Relaxed structures: Cu2ZnGeTe4

In Cu2ZnGeTe4, one Cu atom in 8 was replaced by Mn, Ni or Cd. All runs used one cell of 32 atoms, in which the atoms and the lattice relaxed.

Mn substituting for Cu in Cu2ZnGeTe4 (I-42m), 1 in 8, spin-polarized, relaxed in r2SCAN (VASP):
{"group": "I-4", "cell": {"a": 8.589, "c": 24.084}, "sites": [["Cu", "2a", 0, 0, 0], ["Cu", "2c", 0, 0.5, 0.25], ["Cu", "2d", 0, 0.5, 0.75], ["Cu", "4e", 0, 0, 0.2511], ["Cu", "4f", 0, 0.5, 0.0026], ["Ge", "8g", 0.2459, 0.7503, 0.1262], ["Mn", "2b", 0, 0, 0.5], ["Te", "8g", 0.0006, 0.7492, 0.3084], ["Te", "8g", 0.0009, 0.2487, 0.8074], ["Te", "8g", 0.001, 0.2484, 0.0588], ["Te", "8g", 0.0024, 0.2607, 0.562], ["Zn", "8g", 0.2435, 0.2482, 0.1272]]}

Mn substituting for Cu in Cu2ZnGeTe4 (I-42m), 1 in 8, spin-polarized, relaxed in PBEsol (VASP):
{"group": "I-4", "cell": {"a": 8.527, "c": 23.798}, "sites": [["Cu", "2a", 0, 0, 0], ["Cu", "2c", 0, 0.5, 0.25], ["Cu", "2d", 0, 0.5, 0.75], ["Cu", "4e", 0, 0, 0.2507], ["Cu", "4f", 0, 0.5, 0.0022], ["Ge", "8g", 0.247, 0.7505, 0.126], ["Mn", "2b", 0, 0, 0.5], ["Te", "8g", 0.0008, 0.7508, 0.8071], ["Te", "8g", 0.001, 0.7495, 0.3078], ["Te", "8g", 0.0016, 0.2486, 0.0582], ["Te", "8g", 0.0031, 0.2578, 0.5603], ["Zn", "8g", 0.245, 0.2496, 0.1268]]}

Ni substituting for Cu in Cu2ZnGeTe4 (I-42m), 1 in 8, relaxed in r2SCAN (VASP):
{"group": "I-4", "cell": {"a": 8.485, "c": 24.033}, "sites": [["Cu", "2a", 0, 0, 0], ["Cu", "2c", 0, 0.5, 0.25], ["Cu", "2d", 0, 0.5, 0.75], ["Cu", "4e", 0, 0, 0.2498], ["Cu", "4f", 0, 0.5, 0.5006], ["Ge", "8g", 0.2466, 0.7495, 0.6246], ["Ni", "2b", 0, 0, 0.5], ["Te", "8g", 0.0004, 0.7496, 0.8092], ["Te", "8g", 0.0014, 0.2498, 0.309], ["Te", "8g", 0.0018, 0.2433, 0.5565], ["Te", "8g", 0.0029, 0.7499, 0.0588], ["Zn", "8g", 0.2487, 0.7495, 0.3757]]}

Ni substituting for Cu in Cu2ZnGeTe4 (I-42m), 1 in 8, relaxed in PBEsol (VASP):
{"group": "I-4", "cell": {"a": 8.435, "c": 23.854}, "sites": [["Cu", "2a", 0, 0, 0], ["Cu", "2c", 0, 0.5, 0.25], ["Cu", "2d", 0, 0.5, 0.75], ["Cu", "4e", 0, 0, 0.2498], ["Cu", "4f", 0, 0.5, 0.5004], ["Ge", "8g", 0.2463, 0.7497, 0.6247], ["Ni", "2b", 0, 0, 0.5], ["Te", "8g", 0.0005, 0.7502, 0.3084], ["Te", "8g", 0.0014, 0.75, 0.0582], ["Te", "8g", 0.0018, 0.7497, 0.8085], ["Te", "8g", 0.0037, 0.2435, 0.5559], ["Zn", "8g", 0.2492, 0.2507, 0.1245]]}

Cd substituting for Cu in Cu2ZnGeTe4 (I-42m), 1 in 8, relaxed in r2SCAN (VASP):
{"group": "I-4", "cell": {"a": 8.619, "c": 24.121}, "sites": [["Cd", "2b", 0, 0, 0.5], ["Cu", "2a", 0, 0, 0], ["Cu", "2c", 0, 0.5, 0.25], ["Cu", "2d", 0, 0.5, 0.75], ["Cu", "4e", 0, 0, 0.2517], ["Cu", "4f", 0, 0.5, 0.0031], ["Ge", "8g", 0.2436, 0.7511, 0.1267], ["Te", "8g", 0.0001, 0.2511, 0.3082], ["Te", "8g", 0.0016, 0.2479, 0.8065], ["Te", "8g", 0.0025, 0.2685, 0.5648], ["Te", "8g", 0.0027, 0.2482, 0.0589], ["Zn", "8g", 0.2425, 0.2479, 0.1284]]}

Cd substituting for Cu in Cu2ZnGeTe4 (I-42m), 1 in 8, relaxed in PBEsol (VASP):
{"group": "I-4", "cell": {"a": 8.572, "c": 23.857}, "sites": [["Cd", "2b", 0, 0, 0.5], ["Cu", "2a", 0, 0, 0], ["Cu", "2c", 0, 0.5, 0.25], ["Cu", "2d", 0, 0.5, 0.75], ["Cu", "4e", 0, 0, 0.2518], ["Cu", "4f", 0, 0.5, 0.0029], ["Ge", "8g", 0.2435, 0.751, 0.1268], ["Te", "8g", 0.0003, 0.2479, 0.8059], ["Te", "8g", 0.0013, 0.7488, 0.3076], ["Te", "8g", 0.0032, 0.2482, 0.0582], ["Te", "8g", 0.0033, 0.269, 0.5645], ["Zn", "8g", 0.2421, 0.2479, 0.1281]]}
